Relaxed structures: Pb4SnS3Te2

In Pb4SnS3Te2, every Pb atom was replaced by Ge or Cd. Each began in the structure of Pb4SnS3Te2, and the atoms and the lattice relaxed within its symmetry.

Pb4SnS3Te2 (I4mm), unstable to distortion according to a learned potential, relaxed in PBE (CP2K):
{"group": "I4mm", "cell": {"a": 4.442, "c": 31.365}, "sites": [["Pb", "2a", 0, 0, 0.204], ["Pb", "2a", 0, 0, 0.3984], ["Pb", "2a", 0, 0, 0.5873], ["Pb", "2a", 0, 0, 0.8036], ["S", "2a", 0, 0, 0.3063], ["S", "2a", 0, 0, 0.4961], ["S", "2a", 0, 0, 0.9054], ["Sn", "2a", 0, 0, 0.9917], ["Te", "2a", 0, 0, 0.1028], ["Te", "2a", 0, 0, 0.7045]]}

Ge4SnS3Te2 (I4mm), unstable to distortion according to a learned potential, relaxed in PBE (CP2K):
{"group": "I4mm", "cell": {"a": 4.122, "c": 29.679}, "sites": [["Ge", "2a", 0, 0, 0.1972], ["Ge", "2a", 0, 0, 0.3912], ["Ge", "2a", 0, 0, 0.5882], ["Ge", "2a", 0, 0, 0.8042], ["S", "2a", 0, 0, 0.3102], ["S", "2a", 0, 0, 0.5054], ["S", "2a", 0, 0, 0.9001], ["Sn", "2a", 0, 0, 0.9909], ["Te", "2a", 0, 0, 0.1034], ["Te", "2a", 0, 0, 0.7092]]}

Cd4SnS3Te2 (I4mm), unstable to distortion according to a learned potential, relaxed in PBE (CP2K):
{"group": "I4mm", "cell": {"a": 4.077, "c": 31.385}, "sites": [["Cd", "2a", 0, 0, 0.1945], ["Cd", "2a", 0, 0, 0.3983], ["Cd", "2a", 0, 0, 0.5768], ["Cd", "2a", 0, 0, 0.8112], ["S", "2a", 0, 0, 0.3177], ["S", "2a", 0, 0, 0.4904], ["S", "2a", 0, 0, 0.904], ["Sn", "2a", 0, 0, 0.9878], ["Te", "2a", 0, 0, 0.101], ["Te", "2a", 0, 0, 0.7181]]}

Cd4SnS3Te2 (I4mm), held on the lattice of Pb4SnS3Te2, relaxed in PBE (CP2K):
{"group": "I4mm", "cell": {"a": 4.439, "c": 31.439}, "sites": [["Cd", "2a", 0, 0, 0.2339], ["Cd", "2a", 0, 0, 0.3974], ["Cd", "2a", 0, 0, 0.5695], ["Cd", "2a", 0, 0, 0.8145], ["S", "2a", 0, 0, 0.3169], ["S", "2a", 0, 0, 0.4813], ["S", "2a", 0, 0, 0.8958], ["Sn", "2a", 0, 0, 0.9827], ["Te", "2a", 0, 0, 0.0845], ["Te", "2a", 0, 0, 0.7237]]}
